Hexagonal K3FeSi2O7 from first principles

The starting structure is that of K3ScSi2O7 (P63/mmc), with Sc replaced by Fe.

VASP relaxed the atoms and the lattice in PBE+U, with PBE PAW potentials (O, Si, K_sv, Fe_pv), a 520 eV cutoff, Gaussian smearing of 0.05 eV, U = 5.3 eV on Fe d and 5×5×2 k-points along the computed cell's own vectors. r2SCAN was run once at that geometry, with no U, from the same starting spins. The spins are collinear and spin–orbit coupling is left out, so no moment has an orbital part. An atom's moment is the part within a sphere round it, so the atoms' moments needn't add up to the cell's. In a test, such moments on V to Ni lay typically 0.2 to 0.4 μB from measured ordered moments. In a test, a search of spin orders like the one below ended with antiparallel spins for three in four known antiferromagnets, and with parallel ones for seven in eight ferromagnets.

Computing times, on virtual CPUs of a shared Intel Xeon server
Method | k-points | Work | Runs | Total CPU time
PBE+U (VASP) | 5×5×2 | 1 cell of 26 atoms, relaxed | 3 | 50 min
r2SCAN (VASP) | 5×5×2 | 1 cell of 26 atoms, fixed geometry | 1 | 54 min
A total includes any relaxation, mostly from another method's geometry, and further runs for band edges, spin states, other properties or references, whose cells and meshes can differ.

The PBE+U formation energy is against the pure elements, each relaxed by the same method but with no U on Fe. It includes the fitted corrections of Wang et al. (2021) that the Materials Project uses: −0.687 eV for each O and −2.256 eV for each Fe. In a test on known compounds, such values lay typically 0.05 eV per atom from measured enthalpies, and over 0.18 in one case of ten. It doesn't show whether the crystal is stable against other compounds.

The crystal is hexagonal (P63/mmc). Its 26-atom cell in fractional coordinates:
a, b, c = 5.587, 5.587, 13.637 Å; α, β, γ = 90°, 90°, 120°
O 0.172 0.828 0.9093
O 0.172 0.344 0.5907
O 0.344 0.172 0.0907
O 0.828 0.656 0.4093
O 0.828 0.172 0.4093
O 0.828 0.172 0.0907
O 0.172 0.828 0.5907
O 0.828 0.656 0.0907
O 0.172 0.344 0.9093
O 0.344 0.172 0.4093
O 0.656 0.828 0.5907
O 0.656 0.828 0.9093
O 0.3333 0.6667 0.75
O 0.6667 0.3333 0.25
Si 0.6667 0.3333 0.1269
Si 0.3333 0.6667 0.8731
Si 0.3333 0.6667 0.6269
Si 0.6667 0.3333 0.3731
K 0.6667 0.3333 0.9057
K 0 0 0.75
K 0.3333 0.6667 0.0943
K 0.6667 0.3333 0.5943
K 0.3333 0.6667 0.4057
K 0 0 0.25
Fe 0 0 0
Fe 0 0 0.5

Spin moments in μB, in the same order of atoms:
PBE+U: 0.07 0.07 0.07 0.07 0.07 0.07 0.07 0.07 0.07 0.07 0.07 0.07 0.02 0.02 0.02 0.02 0.02 0.02 0.00 0.00 0.00 0.00 0.00 0.00 4.38 4.38
r2SCAN: 0.10 0.10 0.10 0.10 0.10 0.10 0.10 0.10 0.10 0.10 0.10 0.10 0.02 0.02 0.02 0.02 0.02 0.02 0.00 0.00 0.00 0.00 0.00 0.00 4.22 4.22

Net spin moment of the 26-atom cell: PBE+U gives 10.00 μB, r2SCAN gives 10.00 μB
Formation energy: PBE+U gives −2.562 eV/atom
Volume: PBE+U gives 14.18 Å³ per atom

In PBE+U the state given has parallel spins, and a gap at the computed k-points. Its spins started with sizes of 5 μB on Fe. The crystal was first relaxed from a start with parallel spins, and one other pattern of signs was then tried at that geometry. The first state is the one given. The other had antiparallel spins that cancel, and lay within 1 meV per atom of Fe of it, above or below. So small a difference leaves the true order open. The relaxation kept the symmetry of the atoms and their starting spins. Any distortions of under 0.02 Å were then averaged out.